Cubic AgTe3 from first principles

The starting structure is Materials Project mp-28246.

How was it computed?
The geometry is from PBE (ABINIT, 16 Ha cutoff) under symmetry constraints. Values from the machine-learned potential MACE-MPA-0 and LDA (VASP) follow a separate relaxation.

Computing times, on virtual CPUs of a shared server
Method | k-points | One run
PBE (ABINIT) | 9×9×9 | 2.3 min on 1 CPU
LDA (VASP) | 9×9×9 | not given
r2SCAN (VASP) | 9×9×9 | not given
MACE-MPA-0 | n/a | under 1 s on 1 CPU
One run is the wall time to compute the 4-atom cell from scratch, at fixed geometry with those k-points, plus any analysis of its bands, orbitals and charges, which differs between methods.

A machine-learned potential finds that this structure, once disturbed, distorts and gains at least 8 meV per atom. The density of states is a broadened average over interpolated bands, and can be 20% or more from the value at the Fermi level itself. The Fermi velocity is from interpolated bands, which at times puts it 10 to 20% too low. The k-mesh alone can make changes of about 3% in the density of states, so its trend here is hardly resolved.

Where are the atoms?
The crystal is cubic, Im-3m (No. 229), with a = 6.146 Å. Its sites are Ag 2a (0, 0, 0); Te 6b (0, 0, 1/2).

What is known of its stability?
At 0 K, PBE finds no imaginary vibration at the zone centre.

What does the calculation predict?
Property | Method and value
Formation energy (eV/atom) | PBE gives −0.024, MACE-MPA-0 gives −0.066, LDA gives −0.011
Volume per atom (Å³) | PBE gives 29.02, MACE-MPA-0 gives 28.97, LDA gives 26.83
Bulk modulus (GPa) | MACE-MPA-0 gives 47
Density of states at E_F (states/eV per atom) | PBE gives 0.42, LDA gives 0.38
Highest phonon at Γ (cm⁻¹) | PBE gives 121, MACE-MPA-0 gives 100
Mean Fermi velocity (10⁵ m/s) | PBE gives 8.1, LDA gives 8.5

It has no band gap in PBE, and the states at the Fermi level are mainly Te p and Ag d. With 12×12×12 k-points in place of 9×9×9, PBE gives a density of states at E_F of 0.51 states/eV per atom and a mean Fermi velocity of 7.4 × 10⁵ m/s.